Relaxed structures: W4Mo

In W4Mo, one Mo atom in 5 was replaced by V or Pb. All runs used one cell of 25 atoms, in which the atoms and the lattice relaxed.

W4Mo (I4/m), relaxed in r2SCAN:
{"group": "I4/m", "cell": {"a": 7.077, "c": 3.167}, "sites": [["Mo", "2a", 0, 0, 0], ["W", "8h", 0.0998, 0.2999, 0.5]]}

W4Mo (I4/m), relaxed in PBEsol:
{"group": "I4/m", "cell": {"a": 7.043, "c": 3.148}, "sites": [["Mo", "2a", 0, 0, 0], ["W", "8h", 0.0998, 0.2998, 0.5]]}

W4Mo (I4/m), relaxed in r2SCAN+rVV10:
{"group": "I4/m", "cell": {"a": 7.06, "c": 3.159}, "sites": [["Mo", "2a", 0, 0, 0], ["W", "8h", 0.0998, 0.7002, 0.5]]}

V substituting for Mo in W4Mo (I4/m), 1 in 5, relaxed in r2SCAN:
{"group": "I4/m", "cell": {"a": 7.063, "c": 15.793}, "sites": [["Mo", "4e", 0, 0, 0.1994], ["Mo", "4e", 0, 0, 0.4001], ["V", "2a", 0, 0, 0], ["W", "8h", 0.1007, 0.3004, 0.5], ["W", "16i", 0.0992, 0.2982, 0.0995], ["W", "16i", 0.0994, 0.2999, 0.3002]]}

V substituting for Mo in W4Mo (I4/m), 1 in 5, relaxed in PBEsol:
{"group": "I4/m", "cell": {"a": 7.029, "c": 15.709}, "sites": [["Mo", "4e", 0, 0, 0.1995], ["Mo", "4e", 0, 0, 0.4001], ["V", "2a", 0, 0, 0], ["W", "8h", 0.1006, 0.3004, 0.5], ["W", "16i", 0.0993, 0.2981, 0.0995], ["W", "16i", 0.0993, 0.2998, 0.3002]]}

V substituting for Mo in W4Mo (I4/m), 1 in 5, relaxed in r2SCAN+rVV10:
{"group": "I4/m", "cell": {"a": 7.047, "c": 15.756}, "sites": [["Mo", "4e", 0, 0, 0.1995], ["Mo", "4e", 0, 0, 0.4001], ["V", "2a", 0, 0, 0], ["W", "8h", 0.1007, 0.3004, 0.5], ["W", "16i", 0.0992, 0.2982, 0.0995], ["W", "16i", 0.0993, 0.2998, 0.3002]]}

Pb substituting for Mo in W4Mo (I4/m), 1 in 5, relaxed in r2SCAN:
{"group": "I4/m", "cell": {"a": 7.116, "c": 15.908}, "sites": [["Mo", "4e", 0, 0, 0.1999], ["Mo", "4e", 0, 0, 0.3993], ["Pb", "2a", 0, 0, 0], ["W", "8h", 0.1028, 0.2986, 0.5], ["W", "16i", 0.0988, 0.2993, 0.3], ["W", "16i", 0.1037, 0.308, 0.1029]]}

Pb substituting for Mo in W4Mo (I4/m), 1 in 5, relaxed in PBEsol:
{"group": "I4/m", "cell": {"a": 7.079, "c": 15.836}, "sites": [["Mo", "4e", 0, 0, 0.2002], ["Mo", "4e", 0, 0, 0.3992], ["Pb", "2a", 0, 0, 0], ["W", "8h", 0.102, 0.2982, 0.5], ["W", "16i", 0.0989, 0.2992, 0.3], ["W", "16i", 0.1037, 0.3078, 0.103]]}

Pb substituting for Mo in W4Mo (I4/m), 1 in 5, relaxed in r2SCAN+rVV10:
{"group": "I4/m", "cell": {"a": 7.098, "c": 15.87}, "sites": [["Mo", "4e", 0, 0, 0.1998], ["Mo", "4e", 0, 0, 0.3993], ["Pb", "2a", 0, 0, 0], ["W", "8h", 0.1028, 0.2986, 0.5], ["W", "16i", 0.0988, 0.2993, 0.3], ["W", "16i", 0.1036, 0.3079, 0.1029]]}
